Relaxed structures: AgInSe2

In AgInSe2, one In atom in 7 was replaced by Cu, W or Pt. All runs used one cell of 28 atoms, in which the atoms and the lattice relaxed.

Cu substituting for In in AgInSe2 (R-3m), 1 in 7, relaxed in r2SCAN:
{"group": "R-3", "cell": {"a": 10.389, "c": 19.762}, "sites": [["Ag", "3b", 0, 0, 0.5], ["Ag", "18f", 0.0342, 0.7948, 0.1697], ["Cu", "3a", 0, 0, 0], ["In", "18f", 0.0523, 0.81, 0.6663], ["Se", "6c", 0, 0, 0.2546], ["Se", "18f", 0.0445, 0.8192, 0.9225], ["Se", "18f", 0.0529, 0.8117, 0.4143]]}

Cu substituting for In in AgInSe2 (R-3m), 1 in 7, relaxed in PBEsol:
{"group": "R-3", "cell": {"a": 10.31, "c": 19.259}, "sites": [["Ag", "3a", 0, 0, 0], ["Ag", "18f", 0.0359, 0.2394, 0.6692], ["Cu", "3b", 0, 0, 0.5], ["In", "18f", 0.0533, 0.2423, 0.1667], ["Se", "6c", 0, 0, 0.2499], ["Se", "18f", 0.0419, 0.2203, 0.42], ["Se", "18f", 0.0541, 0.2422, 0.918]]}

W substituting for In in AgInSe2 (R-3m), 1 in 7, relaxed in r2SCAN:
{"group": "R-3", "cell": {"a": 10.506, "c": 19.683}, "sites": [["Ag", "3a", 0, 0, 0], ["Ag", "18f", 0.0448, 0.2388, 0.6683], ["In", "18f", 0.0458, 0.2364, 0.1655], ["Se", "6c", 0, 0, 0.2494], ["Se", "18f", 0.0481, 0.2221, 0.4266], ["Se", "18f", 0.0487, 0.2406, 0.9168], ["W", "3b", 0, 0, 0.5]]}

W substituting for In in AgInSe2 (R-3m), 1 in 7, relaxed in PBEsol:
{"group": "R-3", "cell": {"a": 10.435, "c": 19.227}, "sites": [["Ag", "3b", 0, 0, 0.5], ["Ag", "18f", 0.044, 0.8056, 0.1684], ["In", "18f", 0.0455, 0.8098, 0.6653], ["Se", "6c", 0, 0, 0.2466], ["Se", "18f", 0.0475, 0.8068, 0.4202], ["Se", "18f", 0.0489, 0.828, 0.9244], ["W", "3a", 0, 0, 0]]}

Pt substituting for In in AgInSe2 (R-3m), 1 in 7, relaxed in r2SCAN:
{"group": "R-3", "cell": {"a": 10.41, "c": 19.845}, "sites": [["Ag", "3b", 0, 0, 0.5], ["Ag", "18f", 0.0434, 0.8047, 0.1674], ["In", "18f", 0.0486, 0.8104, 0.6657], ["Pt", "3a", 0, 0, 0], ["Se", "6c", 0, 0, 0.2531], ["Se", "18f", 0.046, 0.8273, 0.9254], ["Se", "18f", 0.0555, 0.8116, 0.416]]}

Pt substituting for In in AgInSe2 (R-3m), 1 in 7, relaxed in PBEsol:
{"group": "R-3", "cell": {"a": 10.334, "c": 19.394}, "sites": [["Ag", "3a", 0, 0, 0], ["Ag", "18f", 0.0413, 0.2386, 0.6676], ["In", "18f", 0.0492, 0.238, 0.1658], ["Pt", "3b", 0, 0, 0.5], ["Se", "6c", 0, 0, 0.2495], ["Se", "18f", 0.0459, 0.2178, 0.4232], ["Se", "18f", 0.0569, 0.2449, 0.919]]}

Pt substituting for In in AgInSe2 (R-3m), 1 in 7, relaxed in HSE06:
{"group": "R-3", "cell": {"a": 10.393, "c": 20.075}, "sites": [["Ag", "3a", 0, 0, 0], ["Ag", "18f", 0.0492, 0.2383, 0.6663], ["In", "18f", 0.0477, 0.238, 0.1655], ["Pt", "3b", 0, 0, 0.5], ["Se", "6c", 0, 0, 0.2451], ["Se", "18f", 0.0469, 0.2174, 0.4275], ["Se", "18f", 0.0556, 0.2437, 0.9146]]}
